Relaxed structures: Mg4Zn4S7Se

In Mg4Zn4S7Se, every Mg atom was replaced by Be, Cd or Hg. Each began in the structure of Mg4Zn4S7Se, and the atoms and the lattice relaxed within its symmetry.

Mg4Zn4S7Se (P3m1), relaxed in r2SCAN:
{"group": "P3m1", "cell": {"a": 3.926, "c": 25.779}, "sites": [["Mg", "1a", 0, 0, 0.9912], ["Mg", "1b", "1/3", "2/3", 0.1312], ["Mg", "1b", "1/3", "2/3", 0.6257], ["Mg", "1c", "2/3", "1/3", 0.3784], ["S", "1a", 0, 0, 0.3456], ["S", "1a", 0, 0, 0.5928], ["S", "1a", 0, 0, 0.8399], ["S", "1b", "1/3", "2/3", 0.2264], ["S", "1b", "1/3", "2/3", 0.7209], ["S", "1c", "2/3", "1/3", 0.4737], ["S", "1c", "2/3", "1/3", 0.9587], ["Se", "1a", 0, 0, 0.0908], ["Zn", "1a", 0, 0, 0.255], ["Zn", "1a", 0, 0, 0.5023], ["Zn", "1a", 0, 0, 0.7494], ["Zn", "1c", "2/3", "1/3", 0.8681]]}

Mg4Zn4S7Se (P3m1), relaxed in r2SCAN+SOC:
{"group": "P3m1", "cell": {"a": 3.926, "c": 25.78}, "sites": [["Mg", "1a", 0, 0, 0.9912], ["Mg", "1b", "1/3", "2/3", 0.1312], ["Mg", "1b", "1/3", "2/3", 0.6257], ["Mg", "1c", "2/3", "1/3", 0.3784], ["S", "1a", 0, 0, 0.3456], ["S", "1a", 0, 0, 0.5928], ["S", "1a", 0, 0, 0.8399], ["S", "1b", "1/3", "2/3", 0.2264], ["S", "1b", "1/3", "2/3", 0.7209], ["S", "1c", "2/3", "1/3", 0.4737], ["S", "1c", "2/3", "1/3", 0.9587], ["Se", "1a", 0, 0, 0.0908], ["Zn", "1a", 0, 0, 0.255], ["Zn", "1a", 0, 0, 0.5023], ["Zn", "1a", 0, 0, 0.7494], ["Zn", "1c", "2/3", "1/3", 0.8681]]}

Be4Zn4S7Se (P3m1), relaxed in r2SCAN:
{"group": "P3m1", "cell": {"a": 3.649, "c": 24.076}, "sites": [["Be", "1a", 0, 0, 0.0029], ["Be", "1b", "1/3", "2/3", 0.1273], ["Be", "1b", "1/3", "2/3", 0.6226], ["Be", "1c", "2/3", "1/3", 0.3749], ["S", "1a", 0, 0, 0.3478], ["S", "1a", 0, 0, 0.5956], ["S", "1a", 0, 0, 0.8427], ["S", "1b", "1/3", "2/3", 0.2144], ["S", "1b", "1/3", "2/3", 0.7099], ["S", "1c", "2/3", "1/3", 0.4622], ["S", "1c", "2/3", "1/3", 0.9765], ["Se", "1a", 0, 0, 0.0955], ["Zn", "1a", 0, 0, 0.2516], ["Zn", "1a", 0, 0, 0.4993], ["Zn", "1a", 0, 0, 0.7469], ["Zn", "1c", "2/3", "1/3", 0.88]]}

Be4Zn4S7Se (P3m1), relaxed in PBEsol:
{"group": "P3m1", "cell": {"a": 3.625, "c": 23.929}, "sites": [["Be", "1a", 0, 0, 0.0027], ["Be", "1b", "1/3", "2/3", 0.1272], ["Be", "1b", "1/3", "2/3", 0.6223], ["Be", "1c", "2/3", "1/3", 0.3746], ["S", "1a", 0, 0, 0.348], ["S", "1a", 0, 0, 0.5957], ["S", "1a", 0, 0, 0.8428], ["S", "1b", "1/3", "2/3", 0.2143], ["S", "1b", "1/3", "2/3", 0.7098], ["S", "1c", "2/3", "1/3", 0.462], ["S", "1c", "2/3", "1/3", 0.9767], ["Se", "1a", 0, 0, 0.0955], ["Zn", "1a", 0, 0, 0.2517], ["Zn", "1a", 0, 0, 0.4994], ["Zn", "1a", 0, 0, 0.747], ["Zn", "1c", "2/3", "1/3", 0.8802]]}

Cd4Zn4S7Se (P3m1), relaxed in r2SCAN:
{"group": "P3m1", "cell": {"a": 3.984, "c": 26.478}, "sites": [["Cd", "1a", 0, 0, 0.99], ["Cd", "1b", "1/3", "2/3", 0.134], ["Cd", "1b", "1/3", "2/3", 0.628], ["Cd", "1c", "2/3", "1/3", 0.3808], ["S", "1a", 0, 0, 0.3433], ["S", "1a", 0, 0, 0.5906], ["S", "1a", 0, 0, 0.8383], ["S", "1b", "1/3", "2/3", 0.2293], ["S", "1b", "1/3", "2/3", 0.7237], ["S", "1c", "2/3", "1/3", 0.4765], ["S", "1c", "2/3", "1/3", 0.9526], ["Se", "1a", 0, 0, 0.0891], ["Zn", "1a", 0, 0, 0.2556], ["Zn", "1a", 0, 0, 0.5029], ["Zn", "1a", 0, 0, 0.7503], ["Zn", "1c", "2/3", "1/3", 0.8648]]}

Cd4Zn4S7Se (P3m1), relaxed in PBEsol:
{"group": "P3m1", "cell": {"a": 3.954, "c": 26.261}, "sites": [["Cd", "1a", 0, 0, 0.9901], ["Cd", "1b", "1/3", "2/3", 0.1342], ["Cd", "1b", "1/3", "2/3", 0.628], ["Cd", "1c", "2/3", "1/3", 0.3808], ["S", "1a", 0, 0, 0.3435], ["S", "1a", 0, 0, 0.5906], ["S", "1a", 0, 0, 0.8383], ["S", "1b", "1/3", "2/3", 0.2294], ["S", "1b", "1/3", "2/3", 0.7236], ["S", "1c", "2/3", "1/3", 0.4765], ["S", "1c", "2/3", "1/3", 0.9529], ["Se", "1a", 0, 0, 0.0892], ["Zn", "1a", 0, 0, 0.2555], ["Zn", "1a", 0, 0, 0.5027], ["Zn", "1a", 0, 0, 0.75], ["Zn", "1c", "2/3", "1/3", 0.8647]]}

Cd4Zn4S7Se (P3m1), relaxed in r2SCAN+SOC:
{"group": "P3m1", "cell": {"a": 3.983, "c": 26.473}, "sites": [["Cd", "1a", 0, 0, 0.99], ["Cd", "1b", "1/3", "2/3", 0.134], ["Cd", "1b", "1/3", "2/3", 0.628], ["Cd", "1c", "2/3", "1/3", 0.3808], ["S", "1a", 0, 0, 0.3434], ["S", "1a", 0, 0, 0.5906], ["S", "1a", 0, 0, 0.8383], ["S", "1b", "1/3", "2/3", 0.2293], ["S", "1b", "1/3", "2/3", 0.7237], ["S", "1c", "2/3", "1/3", 0.4765], ["S", "1c", "2/3", "1/3", 0.9526], ["Se", "1a", 0, 0, 0.0891], ["Zn", "1a", 0, 0, 0.2556], ["Zn", "1a", 0, 0, 0.5029], ["Zn", "1a", 0, 0, 0.7503], ["Zn", "1c", "2/3", "1/3", 0.8648]]}

Hg4Zn4S7Se (P3m1), relaxed in r2SCAN:
{"group": "P3m1", "cell": {"a": 3.989, "c": 26.687}, "sites": [["Hg", "1a", 0, 0, 0.9905], ["Hg", "1b", "1/3", "2/3", 0.1359], ["Hg", "1b", "1/3", "2/3", 0.6294], ["Hg", "1c", "2/3", "1/3", 0.3824], ["S", "1a", 0, 0, 0.3425], ["S", "1a", 0, 0, 0.5895], ["S", "1a", 0, 0, 0.8373], ["S", "1b", "1/3", "2/3", 0.23], ["S", "1b", "1/3", "2/3", 0.724], ["S", "1c", "2/3", "1/3", 0.477], ["S", "1c", "2/3", "1/3", 0.9506], ["Se", "1a", 0, 0, 0.0884], ["Zn", "1a", 0, 0, 0.2558], ["Zn", "1a", 0, 0, 0.5028], ["Zn", "1a", 0, 0, 0.7502], ["Zn", "1c", "2/3", "1/3", 0.8638]]}

Hg4Zn4S7Se (P3m1), relaxed in PBEsol:
{"group": "P3m1", "cell": {"a": 3.964, "c": 26.461}, "sites": [["Hg", "1a", 0, 0, 0.9901], ["Hg", "1b", "1/3", "2/3", 0.136], ["Hg", "1b", "1/3", "2/3", 0.6291], ["Hg", "1c", "2/3", "1/3", 0.3824], ["S", "1a", 0, 0, 0.3428], ["S", "1a", 0, 0, 0.5898], ["S", "1a", 0, 0, 0.8375], ["S", "1b", "1/3", "2/3", 0.2301], ["S", "1b", "1/3", "2/3", 0.7239], ["S", "1c", "2/3", "1/3", 0.4771], ["S", "1c", "2/3", "1/3", 0.951], ["Se", "1a", 0, 0, 0.0883], ["Zn", "1a", 0, 0, 0.2559], ["Zn", "1a", 0, 0, 0.5027], ["Zn", "1a", 0, 0, 0.7498], ["Zn", "1c", "2/3", "1/3", 0.8635]]}

Cd4Zn4S7Se (P3m1), held on the lattice of Mg4Zn4S7Se, relaxed in r2SCAN:
{"group": "P3m1", "cell": {"a": 3.926, "c": 25.78}, "sites": [["Cd", "1a", 0, 0, 0.9897], ["Cd", "1b", "1/3", "2/3", 0.1344], ["Cd", "1b", "1/3", "2/3", 0.6281], ["Cd", "1c", "2/3", "1/3", 0.381], ["S", "1a", 0, 0, 0.3436], ["S", "1a", 0, 0, 0.5907], ["S", "1a", 0, 0, 0.8385], ["S", "1b", "1/3", "2/3", 0.2302], ["S", "1b", "1/3", "2/3", 0.7243], ["S", "1c", "2/3", "1/3", 0.4773], ["S", "1c", "2/3", "1/3", 0.9524], ["Se", "1a", 0, 0, 0.0891], ["Zn", "1a", 0, 0, 0.2551], ["Zn", "1a", 0, 0, 0.5022], ["Zn", "1a", 0, 0, 0.7496], ["Zn", "1c", "2/3", "1/3", 0.8637]]}

Cd4Zn4S7Se (P3m1), held on the lattice of Mg4Zn4S7Se, relaxed in PBEsol:
{"group": "P3m1", "cell": {"a": 3.905, "c": 25.72}, "sites": [["Cd", "1a", 0, 0, 0.9899], ["Cd", "1b", "1/3", "2/3", 0.1345], ["Cd", "1b", "1/3", "2/3", 0.6281], ["Cd", "1c", "2/3", "1/3", 0.3811], ["S", "1a", 0, 0, 0.3437], ["S", "1a", 0, 0, 0.5907], ["S", "1a", 0, 0, 0.8384], ["S", "1b", "1/3", "2/3", 0.2301], ["S", "1b", "1/3", "2/3", 0.7241], ["S", "1c", "2/3", "1/3", 0.4771], ["S", "1c", "2/3", "1/3", 0.9526], ["Se", "1a", 0, 0, 0.0892], ["Zn", "1a", 0, 0, 0.2551], ["Zn", "1a", 0, 0, 0.5022], ["Zn", "1a", 0, 0, 0.7495], ["Zn", "1c", "2/3", "1/3", 0.8639]]}
